Tetragonal Zn2ScPN4 from first principles

Zn2ScPN4 was built from Zn2GaPN4 (I-4) by replacing Ga by Sc.

How was it computed?
We optimised the atoms and lattice with plane-wave PBEsol in VASP, keeping the symmetry. For comparison we relaxed it with the hybrid HSE06 (VASP), the machine-learned potential MACE-MPA-0 and r2SCAN (VASP).

Computing times, on virtual CPUs of a shared Intel Xeon server
Method | k-points | One run
PBEsol (VASP) | 7×7×7 | 94 s on 1 CPU
r2SCAN (VASP) | 7×7×7 | 2.6 min on 4 CPUs
v2-sregTM (VASP) | 7×7×7 | 4.2 min on 2 CPUs
RS-DDH (VASP) | 4×4×4 | 11 min on 8 CPUs
HSE06 (VASP) | 4×4×4 | 12 min on 16 CPUs
RPA@r2SCAN (VASP) | n/a | 50 min on 16 CPUs
MACE-MPA-0 | n/a | under 1 s on 1 CPU
One run is the wall time to compute the 8-atom cell from scratch, at fixed geometry with those k-points, plus any analysis of its bands, orbitals and charges, which differs between methods. One run of RS-DDH (VASP) leaves out the run for its permittivity. Semilocal runs correct the energies, forces and stresses of HSE06 (VASP) for a coarse k-mesh, and a single run's time leaves them out. The RPA's time for a cell covers about twenty starts of its program, on the primitive cell and several k-meshes, which count as one run.

The formation energy's elemental references include orthorhombic P. The HSE06 k-mesh is coarse, which can put its gap about 0.05 eV off.

Where are the atoms?
data_Zn2ScPN4
_symmetry_space_group_name_H-M 'I-4'
_symmetry_Int_Tables_number 82
_cell_length_a 4.462
_cell_length_b 4.462
_cell_length_c 9.047
_cell_angle_alpha 90
_cell_angle_beta 90
_cell_angle_gamma 90
loop_
_atom_site_label
_atom_site_fract_x
_atom_site_fract_y
_atom_site_fract_z
N1 0.2166 0.2921 0.3588
P1 0 0.5 0.25
Zn1 0 0 0
Zn2 0.5 0 0.25
Sc1 0 0 0.5

Sc has 4 N at 2.07 Å; Zn has 4 N at 2.02 to 2.07 Å; P has 4 N at 1.66 Å.

What does the calculation predict?
Property | Method and value
Band gap (eV) | PBEsol gives 2.17, HSE06 gives 3.40, r2SCAN gives 2.57
Formation energy (eV/atom) | PBEsol gives −0.834, HSE06 gives −0.837, MACE-MPA-0 gives −0.743, r2SCAN gives −0.918
Volume per atom (Å³) | PBEsol gives 11.25, HSE06 gives 11.38, MACE-MPA-0 gives 11.57, r2SCAN gives 11.35
Mean static permittivity | PBEsol gives 11.5
Bulk modulus (GPa) | PBEsol gives 175, MACE-MPA-0 gives 151
Harmonic-mean electron mass (m_e) | PBEsol gives 0.448, r2SCAN gives 0.463

In PBEsol the gap is indirect; the valence edge is mainly N p.

What is known of its stability?
At 0 K, PBEsol finds no imaginary vibration at the zone centre. The RPA's numerical error is about 5 meV per atom in a crystal with a clear gap and 15 in one without, or at times three times that, so it doesn't resolve smaller differences. In RPA@r2SCAN (VASP), at the PBEsol geometry and so with some strain energy, this crystal's formation energy from the elements is −0.781 eV/atom.